Relaxed structures: Ti4Si3Ge

One point defect at a time was put into Ti4Si3Ge: Ge-on-Si antisite (next to 2 Ge, 2 Si and 8 Ti); Ti vacancy (site 2 of 5). The perfect cell has 32 atoms. Its lattice was held, and the atoms relaxed.

Ti4Si3Ge (P2/m), relaxed in PBE (Quantum ESPRESSO):
{"group": "P2/m", "cell": {"a": 7.332, "b": 4.295, "c": 8.452, "beta": 115.71}, "sites": [["Ge", "2m", 0.124, 0, 0.248], ["Si", "2m", 0.374, 0, 0.748], ["Si", "2n", 0.1306, 0.5, 0.7497], ["Si", "2n", 0.3807, 0.5, 0.2501], ["Ti", "1b", 0, 0.5, 0], ["Ti", "1c", 0, 0, 0.5], ["Ti", "1e", 0.5, 0.5, 0], ["Ti", "1g", 0.5, 0, 0.5], ["Ti", "2m", 0.2562, 0, 0], ["Ti", "2n", 0.2489, 0.5, 0.4976]]}

A neutral Ge-on-Si antisite (next to 2 Ge, 2 Si and 8 Ti) in Ti4Si3Ge (P2/m), 32-atom cell, relaxed in PBE (Quantum ESPRESSO):
32
Lattice="3.6662 -7.616 0 7.3323 0 4.2954 -7.3323 0 4.2954" pbc="T T T"
Ti 1.833 -3.806 0.223
Si 1.785 -5.711 2.366
Si 5.526 -5.711 2.366
Ti 0.004 -3.76 2.366
Ti 3.656 -3.804 2.366
Si -1.871 -1.908 2.366
Si 1.87 -1.9 2.366
Ti -3.662 -0.026 2.366
Ti -0.008 -0.026 2.366
Ti 3.639 -0.003 2.366
Si -0.015 -5.696 4.423
Ge 3.681 -5.728 4.454
Ti -1.833 -3.801 4.519
Ti 1.833 -3.806 4.509
Ti 5.499 -3.801 4.508
Si -3.666 -1.92 4.516
Ge 0.001 -1.888 4.527
Si 3.666 -1.92 4.511
Ge 7.333 -1.888 4.5
Ti -5.453 -0.007 4.51
Ti -1.879 -0.003 4.509
Ti 1.88 -0.007 4.517
Ti 5.454 -0.003 4.517
Ge -3.652 -5.728 4.572
Si 7.317 -5.696 4.604
Ge 1.799 -5.712 6.661
Si 5.555 -5.709 6.661
Ti -0.025 -3.788 6.661
Ti 3.696 -3.82 6.661
Si -1.878 -1.89 6.661
Si 1.878 -1.923 6.661
Ti 0.03 -0.005 6.661

A neutral Ti vacancy (site 2 of 5) in Ti4Si3Ge (P2/m), 32-atom cell, relaxed in PBE (Quantum ESPRESSO):
{"group": "C2/m", "cell": {"a": 14.665, "b": 8.591, "c": 8.452, "beta": 115.71}, "sites": [["Ge", "8j", 0.0621, 0.2443, 0.248], ["Si", "4i", 0.0648, 0, 0.7494], ["Si", "4i", 0.0663, 0.5, 0.7517], ["Si", "4i", 0.1851, 0.5, 0.249], ["Si", "4i", 0.1958, 0, 0.2528], ["Si", "8j", 0.1874, 0.2575, 0.7508], ["Ti", "2b", 0, 0.5, 0], ["Ti", "4f", 0.25, 0.25, 0.5], ["Ti", "4h", 0, 0.2413, 0.5], ["Ti", "4i", 0.1187, 0.5, 0.4905], ["Ti", "4i", 0.1314, 0, 0.5069], ["Ti", "4i", 0.2452, 0.5, 0.0073], ["Ti", "8j", 0.1267, 0.2324, 0.9996]]}
